Sn4ZnTe5 (I4)

Sn4ZnTe5 was built from Sn4GeTe5 (I4) by replacing Ge by Zn.

How was it computed?
GPAW relaxed the cell in PBEsol, with GPAW's PBE PAW data sets, plane waves to 550 eV, Gaussian smearing of 0.1 eV. That geometry also served for the hybrid HSE06 (VASP). A copy was also relaxed with the machine-learned potential PET-OMAD-S.

Computing times, on virtual CPUs of a shared AMD EPYC server
Method | k-points | One run
PBEsol (GPAW) | 6×6×6 | 2.9 min on 6 CPUs
r2SCAN (VASP) | 6×6×6 | not given
HSE06 (VASP) | 6×6×6 | not given
PET-OMAD-S | n/a | under 1 s on 1 CPU
One run is the wall time to compute the 10-atom cell from scratch, at fixed geometry with those k-points, plus any analysis of its bands, orbitals and charges, which differs between methods. HSE06 (VASP) takes its exact exchange from every second k-point along each axis.

A machine-learned potential finds that this structure, once disturbed, distorts and gains at least 8 meV per atom. HSE06 tends to make a metal's bands too wide and its moments too large, so a GGA is often nearer to measurement. The density of states is a broadened average over interpolated bands, and can be 20% or more from the value at the Fermi level itself.

Where are the atoms?
data_Sn4ZnTe5
_symmetry_space_group_name_H-M 'I4'
_symmetry_Int_Tables_number 79
_cell_length_a 9.688
_cell_length_b 9.688
_cell_length_c 6.243
_cell_angle_alpha 90
_cell_angle_beta 90
_cell_angle_gamma 90
loop_
_atom_site_label
_atom_site_fract_x
_atom_site_fract_y
_atom_site_fract_z
Zn1 0 0 0.4506
Sn1 0.0943 0.3016 0.0116
Te1 0 0 0.0189
Te2 0.4049 0.2203 0.0208

What does the calculation predict?
Method | Formation energy (eV/atom) | Volume per atom (Å³) | Bulk modulus (GPa) | Density of states at E_F (states/eV per atom)
PBEsol | −0.242 | 29.30 | n/a | 0.15
HSE06 | n/a | n/a | n/a | 0.08
PET-OMAD-S | −0.264 | 29.37 | 40 | n/a

It has no band gap in PBEsol, and the states at the Fermi level are mainly Te p and Sn s. It has none in HSE06 either.

What is known of its stability?
At 0 K, PET-OMAD-S finds no imaginary vibration in a supercell of 80 atoms.